Computed properties of ScTiCoZn (P4mm)

This crystal was modelled from ScZrCoZn (P4mm) by replacing Zr by Ti.

Method
We optimised the atoms and lattice with plane-wave r2SCAN in VASP, keeping the symmetry. For comparison we relaxed it with PBEsol (VASP) and the machine-learned potential MACE-MPA-0.

Computing times, on virtual CPUs of a shared Intel Xeon server
Method | k-points | One run
r2SCAN (VASP) | 12×12×6 | not given
PBEsol (VASP) | 12×12×6 | not given
MACE-MPA-0 | n/a | under 1 s on 1 CPU
PBEsol+DMFT (w2dynamics) | 18×18×8 | 13 min on 8 CPUs
One run is the wall time to compute the 4-atom cell from scratch, at fixed geometry with those k-points, plus any analysis of its bands, orbitals and charges, which differs between methods. DMFT's k-points and times are for primitive cells, which can have fewer atoms, and one run covers its bands and all the iterations of its loop.

r2SCAN tends to overstate a metal's moments. The Fermi velocity is from interpolated bands, which at times puts it 10 to 20% too low. The density of states is a broadened average over interpolated bands, and can be 20% or more from the value at the Fermi level itself. The spins were started parallel, and another order may lie lower.

Structure
The crystal is tetragonal (P4mm). Its primitive cell in extended XYZ format, in Å:
4
Lattice="3.1207 0 0 0 3.1207 0 0 0 6.4517" pbc="T T T"
Sc 0 0 6.448
Co 1.56 1.56 1.719
Zn 1.56 1.56 4.588
Ti 0 0 3.021

Properties
Property | r2SCAN | PBEsol | MACE-MPA-0
Formation energy (eV/atom) | −0.356 | −0.343 | −0.341
Spin moment per atom (μB) | 0.14 | 0.05 | n/a
Volume per atom (Å³) | 15.71 | 15.08 | 15.62
Bulk modulus (GPa) | n/a | n/a | 99
Density of states at E_F (states/eV per atom) | 0.61 | 0.92 | n/a
Mean Fermi velocity (10⁵ m/s) | 3.0 | 2.5 | n/a

It has no band gap in r2SCAN, and the states at the Fermi level are mainly Ti d and Sc d. Dynamical mean-field theory (PBEsol+DMFT in w2dynamics; U = 7.3 eV and J = 0.88 eV on Co d; U = 3.7 eV and J = 0.57 eV on Ti d) describes the paramagnet at 600 K. Such results depend on U and J. The paramagnet is a Fermi liquid. It has a mass enhancement of 1.3 and no large unscreened d moment.

Stability
At 0 K, MACE-MPA-0 finds no imaginary vibration in a supercell of 16 atoms.